Relaxed structures: Ga5N2PAs2

One point defect at a time was put into Ga5N2PAs2: N vacancy (site 1 of 2); Ga vacancy (next to 1 N); As vacancy (site 2 of 2). The perfect cell has 30 atoms. Its lattice was held, and the atoms relaxed.

Ga5N2PAs2 (Cm), relaxed in r2SCAN:
{"group": "Cm", "cell": {"a": 6.345, "b": 3.663, "c": 15.16, "beta": 98.02}, "sites": [["As", "2a", 0.1426, 0.5, 0.9278], ["As", "2a", 0.4562, 0, 0.3687], ["Ga", "2a", 0.0888, 0.5, 0.7656], ["Ga", "2a", 0.2007, 0, 0.6021], ["Ga", "2a", 0.3124, 0.5, 0.4375], ["Ga", "2a", 0.4025, 0, 0.2076], ["Ga", "2a", 0.498, 0.5, 0.9939], ["N", "2a", 0.2437, 0, 0.7308], ["N", "2a", 0.3554, 0.5, 0.5666], ["P", "2a", 0.0497, 0, 0.1493]]}

Ga5N2PAs2 (Cm), relaxed in PBEsol:
{"group": "Cm", "cell": {"a": 6.315, "b": 3.646, "c": 15.223, "beta": 97.95}, "sites": [["As", "2a", 0.1422, 0.5, 0.9266], ["As", "2a", 0.4561, 0, 0.3686], ["Ga", "2a", 0.088, 0.5, 0.7635], ["Ga", "2a", 0.2006, 0, 0.6018], ["Ga", "2a", 0.3128, 0.5, 0.4388], ["Ga", "2a", 0.4028, 0, 0.2084], ["Ga", "2a", 0.4984, 0.5, 0.9951], ["N", "2a", 0.2436, 0, 0.7306], ["N", "2a", 0.3557, 0.5, 0.5671], ["P", "2a", 0.0498, 0, 0.1495]]}

Ga5N2PAs2 (Cm), relaxed in r2SCAN+D3(BJ):
{"group": "Cm", "cell": {"a": 6.314, "b": 3.646, "c": 15.105, "beta": 98.01}, "sites": [["As", "2a", 0.1426, 0.5, 0.9276], ["As", "2a", 0.4561, 0, 0.3686], ["Ga", "2a", 0.0888, 0.5, 0.7655], ["Ga", "2a", 0.2006, 0, 0.602], ["Ga", "2a", 0.3124, 0.5, 0.4375], ["Ga", "2a", 0.4026, 0, 0.2078], ["Ga", "2a", 0.4981, 0.5, 0.994], ["N", "2a", 0.2438, 0, 0.7309], ["N", "2a", 0.3554, 0.5, 0.5669], ["P", "2a", 0.0497, 0, 0.1492]]}

A neutral N vacancy (site 1 of 2) in Ga5N2PAs2 (Cm), 30-atom cell, relaxed in r2SCAN:
29
Lattice="0 -6.3445 0 -5.4945 3.1723 0 -1.8315 -1.0574 -15.0122" pbc="T T T"
Ga -3.672 -4.226 -14.918
Ga -5.488 -1.054 -14.931
Ga -1.832 -1.067 -14.918
As -1.829 -5.286 -13.898
As -3.667 -2.113 -13.876
As -5.495 1.053 -13.876
Ga -1.791 -5.263 -11.412
Ga -3.701 -2.092 -11.402
Ga -5.494 1.013 -11.402
N -5.494 -3.155 -10.873
N -1.816 -3.18 -10.873
N -3.675 -0.007 -10.874
Ga -5.493 -3.384 -8.921
Ga -2.014 -3.065 -8.921
Ga -3.475 0.109 -8.924
N -3.662 -4.231 -8.441
N -1.832 -1.056 -8.441
Ga -5.497 -1.059 -7.453
Ga -3.66 -4.229 -6.483
Ga -1.829 -1.055 -6.483
As -1.643 -5.178 -5.615
As -3.85 -2.007 -5.623
As -5.495 0.841 -5.623
Ga -1.807 -5.273 -3.161
Ga -3.691 -2.103 -3.167
Ga -5.498 1.028 -3.167
P -5.496 -3.193 -2.255
P -1.85 -3.163 -2.255
P -3.65 0.008 -2.263

A neutral N vacancy (site 1 of 2) in Ga5N2PAs2 (Cm), 30-atom cell, relaxed in PBEsol:
29
Lattice="0 -6.3151 0 -5.4691 3.1576 0 -1.823 -1.0525 -15.0768" pbc="T T T"
Ga -3.655 -4.204 -14.987
Ga -1.822 -1.063 -14.987
Ga -5.461 -1.048 -15.003
As -1.819 -5.26 -13.947
As -3.651 -2.102 -13.922
As -5.468 1.047 -13.922
Ga -1.794 -5.246 -11.452
Ga -3.674 -2.089 -11.441
Ga -5.469 1.02 -11.441
N -5.469 -3.153 -10.916
N -1.819 -3.16 -10.916
N -3.65 -0.002 -10.916
Ga -5.468 -3.375 -8.954
Ga -2.011 -3.048 -8.954
Ga -3.453 0.112 -8.957
N -3.645 -4.213 -8.463
N -1.825 -1.05 -8.463
Ga -5.471 -1.054 -7.627
Ga -3.646 -4.212 -6.503
Ga -1.824 -1.051 -6.503
As -1.581 -5.123 -5.637
As -3.89 -1.967 -5.642
As -5.472 0.772 -5.642
Ga -1.797 -5.247 -3.179
Ga -3.67 -2.094 -3.184
Ga -5.471 1.026 -3.184
P -5.468 -3.177 -2.257
P -1.839 -3.147 -2.257
P -3.631 0.009 -2.269

A neutral N vacancy (site 1 of 2) in Ga5N2PAs2 (Cm), 30-atom cell, relaxed in r2SCAN+D3(BJ):
29
Lattice="0 -6.3142 0 -5.4683 3.1571 0 -1.8228 -1.0524 -14.9574" pbc="T T T"
Ga -3.656 -4.205 -14.865
Ga -1.824 -1.063 -14.865
Ga -5.462 -1.049 -14.876
As -1.821 -5.261 -13.844
As -3.65 -2.104 -13.819
As -5.47 1.048 -13.819
Ga -1.787 -5.241 -11.369
Ga -3.678 -2.084 -11.357
Ga -5.467 1.014 -11.357
N -1.809 -3.163 -10.835
N -5.467 -3.142 -10.835
N -3.653 -0.004 -10.836
Ga -5.465 -3.362 -8.885
Ga -1.999 -3.052 -8.885
Ga -3.463 0.105 -8.888
N -3.644 -4.211 -8.407
N -1.823 -1.05 -8.407
Ga -5.47 -1.053 -7.467
Ga -3.642 -4.209 -6.454
Ga -1.82 -1.049 -6.454
As -1.622 -5.146 -5.592
As -3.846 -1.989 -5.602
As -5.469 0.821 -5.602
Ga -1.799 -5.248 -3.151
Ga -3.674 -2.093 -3.158
Ga -5.472 1.022 -3.158
P -3.633 0.007 -2.252
P -5.47 -3.179 -2.246
P -1.842 -3.148 -2.246

A neutral Ga vacancy (next to 1 N) in Ga5N2PAs2 (Cm), 30-atom cell, relaxed in r2SCAN:
29
Lattice="0 -6.3445 0 -5.4945 3.1723 0 -1.8315 -1.0574 -15.0122" pbc="T T T"
Ga -3.674 -4.224 -14.952
Ga -5.483 -1.051 -14.966
Ga -1.832 -1.07 -14.952
As -1.826 -5.284 -13.915
As -3.668 -2.112 -13.887
As -5.495 1.052 -13.887
Ga -1.844 -5.294 -11.42
Ga -3.652 -2.122 -11.407
Ga -5.495 1.07 -11.407
N -5.496 -3.207 -10.941
N -1.863 -3.156 -10.941
N -3.632 0.018 -10.941
Ga -1.735 -3.233 -8.98
Ga -5.499 -3.058 -8.98
Ga -3.757 -0.054 -8.98
N -5.493 -1.056 -8.69
N -3.661 -4.232 -8.458
N -1.832 -1.054 -8.458
Ga -3.662 -4.231 -6.54
Ga -1.832 -1.056 -6.54
As -1.493 -5.092 -5.594
As -3.996 -1.926 -5.594
As -5.497 0.674 -5.594
Ga -1.818 -5.28 -3.185
Ga -3.674 -2.111 -3.184
Ga -5.497 1.047 -3.184
P -5.495 -3.181 -2.261
P -1.839 -3.168 -2.261
P -3.655 0.004 -2.271

A neutral Ga vacancy (next to 1 N) in Ga5N2PAs2 (Cm), 30-atom cell, relaxed in PBEsol:
29
Lattice="0 -6.3151 0 -5.4691 3.1576 0 -1.823 -1.0525 -15.0768" pbc="T T T"
Ga -5.456 -1.045 -15.063
Ga -3.656 -4.203 -15.041
Ga -1.822 -1.065 -15.041
As -1.814 -5.258 -13.961
As -3.652 -2.1 -13.932
As -5.468 1.044 -13.932
Ga -1.827 -5.265 -11.444
Ga -3.645 -2.107 -11.431
Ga -5.47 1.055 -11.431
N -5.47 -3.19 -10.973
N -1.852 -3.143 -10.973
N -3.618 0.016 -10.974
Ga -1.738 -3.21 -9
Ga -5.472 -3.057 -9
Ga -3.729 -0.048 -9
N -5.468 -1.052 -8.713
N -3.645 -4.212 -8.488
N -1.824 -1.05 -8.488
Ga -3.646 -4.212 -6.555
Ga -1.825 -1.052 -6.555
As -1.463 -5.055 -5.637
As -4.006 -1.903 -5.639
As -5.474 0.64 -5.639
Ga -1.81 -5.255 -3.229
Ga -3.654 -2.105 -3.231
Ga -5.473 1.045 -3.231
P -5.469 -3.165 -2.281
P -1.829 -3.154 -2.281
P -3.64 0.004 -2.298

A neutral Ga vacancy (next to 1 N) in Ga5N2PAs2 (Cm), 30-atom cell, relaxed in r2SCAN+D3(BJ):
29
Lattice="0 -6.3142 0 -5.4683 3.1571 0 -1.8228 -1.0524 -14.9574" pbc="T T T"
Ga -3.656 -4.203 -14.901
Ga -1.822 -1.065 -14.901
Ga -5.457 -1.046 -14.919
As -1.816 -5.258 -13.861
As -3.651 -2.101 -13.832
As -5.468 1.046 -13.832
Ga -1.832 -5.267 -11.374
Ga -3.638 -2.11 -11.361
Ga -5.469 1.061 -11.361
N -5.47 -3.19 -10.9
N -1.852 -3.142 -10.9
N -3.617 0.017 -10.901
Ga -1.73 -3.215 -8.94
Ga -5.472 -3.048 -8.94
Ga -3.736 -0.052 -8.94
N -5.467 -1.051 -8.645
N -3.644 -4.211 -8.428
N -1.824 -1.05 -8.428
Ga -3.645 -4.211 -6.511
Ga -1.824 -1.051 -6.511
As -1.48 -5.064 -5.581
As -3.985 -1.913 -5.581
As -5.472 0.663 -5.581
Ga -1.809 -5.254 -3.182
Ga -3.656 -2.102 -3.182
Ga -5.471 1.042 -3.182
P -5.468 -3.166 -2.255
P -1.83 -3.153 -2.255
P -3.638 0.004 -2.268

A neutral As vacancy (site 2 of 2) in Ga5N2PAs2 (Cm), 30-atom cell, spin-polarized, relaxed in r2SCAN:
29
Lattice="0 -6.3445 0 -5.4945 3.1723 0 -1.8315 -1.0574 -15.0122" pbc="T T T"
Ga -4 -4.424 -14.877
Ga -5.489 -0.682 -14.879
Ga -6.998 1.932 -14.879
As -1.833 -5.283 -13.965
As -3.66 -2.118 -13.965
Ga -5.49 1.06 -11.602
Ga -1.831 -5.286 -11.487
Ga -3.662 -2.115 -11.487
N -1.931 -3.23 -10.984
N -5.492 -3.06 -10.985
N -3.565 -0.054 -10.985
Ga -5.493 -3.183 -9.062
Ga -1.822 -3.167 -9.062
Ga -3.672 0.006 -9.062
N -3.687 -4.243 -8.501
N -1.808 -1.071 -8.513
N -5.494 -1.03 -8.513
Ga -3.674 -4.236 -6.564
Ga -1.821 -1.064 -6.58
Ga -5.495 -1.045 -6.58
As -1.825 -5.291 -5.537
As -3.663 -2.107 -5.537
As -5.502 1.053 -5.506
Ga -1.838 -5.284 -3.108
Ga -3.663 -2.122 -3.108
Ga -5.491 1.06 -3.085
P -5.486 -3.174 -2.211
P -1.845 -3.18 -2.209
P -3.66 0.008 -2.211

A neutral As vacancy (site 2 of 2) in Ga5N2PAs2 (Cm), 30-atom cell, spin-polarized, relaxed in PBEsol:
29
Lattice="0 -6.3151 0 -5.4691 3.1576 0 -1.823 -1.0525 -15.0768" pbc="T T T"
Ga -4.007 -4.418 -14.929
Ga -5.465 -0.644 -14.93
Ga -6.936 1.904 -14.93
As -1.823 -5.259 -14.024
As -3.643 -2.107 -14.024
Ga -5.467 1.054 -11.664
Ga -1.823 -5.262 -11.543
Ga -3.645 -2.105 -11.543
N -1.905 -3.205 -11.043
N -5.468 -3.065 -11.044
N -3.565 -0.045 -11.044
Ga -5.468 -3.168 -9.111
Ga -1.815 -3.153 -9.111
Ga -3.654 0.006 -9.111
N -1.803 -1.064 -8.559
N -5.469 -1.03 -8.559
N -3.666 -4.222 -8.547
Ga -3.656 -4.216 -6.61
Ga -1.814 -1.059 -6.625
Ga -5.47 -1.041 -6.625
As -1.817 -5.267 -5.548
As -3.647 -2.097 -5.548
As -5.477 1.048 -5.519
Ga -1.833 -5.257 -3.113
Ga -3.646 -2.117 -3.113
Ga -5.46 1.058 -3.09
P -5.464 -3.156 -2.199
P -1.832 -3.163 -2.199
P -3.642 0.004 -2.199

A neutral As vacancy (site 2 of 2) in Ga5N2PAs2 (Cm), 30-atom cell, spin-polarized, relaxed in r2SCAN+D3(BJ):
29
Lattice="0 -6.3142 0 -5.4683 3.1571 0 -1.8228 -1.0524 -14.9574" pbc="T T T"
Ga -3.993 -4.41 -14.815
Ga -5.464 -0.663 -14.818
Ga -6.952 1.914 -14.818
As -1.824 -5.258 -13.917
As -3.643 -2.107 -13.917
Ga -5.464 1.055 -11.569
Ga -1.822 -5.26 -11.452
Ga -3.644 -2.105 -11.452
N -1.91 -3.208 -10.951
N -5.466 -3.059 -10.952
N -3.559 -0.047 -10.952
Ga -5.467 -3.167 -9.03
Ga -1.815 -3.153 -9.03
Ga -3.653 0.006 -9.03
N -3.666 -4.221 -8.475
N -1.803 -1.064 -8.487
N -5.468 -1.029 -8.487
Ga -1.814 -1.058 -6.557
Ga -5.469 -1.042 -6.557
Ga -3.655 -4.215 -6.541
As -1.816 -5.266 -5.511
As -3.646 -2.097 -5.511
As -5.476 1.048 -5.483
Ga -1.83 -5.258 -3.093
Ga -3.646 -2.113 -3.093
Ga -5.464 1.055 -3.072
P -5.46 -3.158 -2.195
P -1.836 -3.165 -2.193
P -3.643 0.008 -2.195
